Relaxed structures: Sb4N3F3

Hydrostatic pressure was applied to Sb4N3F3. The atoms and the lattice relaxed at each pressure.

Sb4N3F3 (C2/m), unstable to distortion according to a learned potential, relaxed in PBEsol (VASP):
{"group": "C2/m", "cell": {"a": 12.657, "b": 3.494, "c": 9.352, "beta": 132.13}, "sites": [["F", "2c", 0, 0, 0.5], ["F", "4i", 0.1938, 0.5, 0.7575], ["N", "2a", 0, 0, 0], ["N", "4i", 0.1987, 0.5, 0.3537], ["Sb", "4i", 0.0898, 0, 0.3518], ["Sb", "4i", 0.1641, 0.5, 0.1012]]}

Sb4N3F3 (C2/m), at 3 GPa, relaxed in PBEsol (VASP):
{"group": "C2/m", "cell": {"a": 12.193, "b": 3.498, "c": 9.003, "beta": 130.84}, "sites": [["F", "2c", 0, 0, 0.5], ["F", "4i", 0.0641, 0.5, 0.7476], ["N", "2b", 0, 0.5, 0], ["N", "4i", 0.1549, 0, 0.3542], ["Sb", "4i", 0.0653, 0, 0.8936], ["Sb", "4i", 0.2416, 0, 0.6585]]}

Sb4N3F3 (C2/m), at 6 GPa, relaxed in PBEsol (VASP):
{"group": "C2/m", "cell": {"a": 11.82, "b": 3.527, "c": 8.639, "beta": 129.43}, "sites": [["F", "2c", 0, 0, 0.5], ["F", "4i", 0.0625, 0.5, 0.7384], ["N", "2b", 0, 0.5, 0], ["N", "4i", 0.1562, 0, 0.3544], ["Sb", "4i", 0.067, 0, 0.8881], ["Sb", "4i", 0.2455, 0, 0.6682]]}

Sb4N3F3 (C2/m), at 12 GPa, relaxed in PBEsol (VASP):
{"group": "C2/m", "cell": {"a": 11.353, "b": 3.583, "c": 8.147, "beta": 127.96}, "sites": [["F", "2c", 0, 0, 0.5], ["F", "4i", 0.061, 0.5, 0.7274], ["N", "2b", 0, 0.5, 0], ["N", "4i", 0.1585, 0, 0.3538], ["Sb", "4i", 0.0702, 0, 0.881], ["Sb", "4i", 0.2475, 0.5, 0.3182]]}
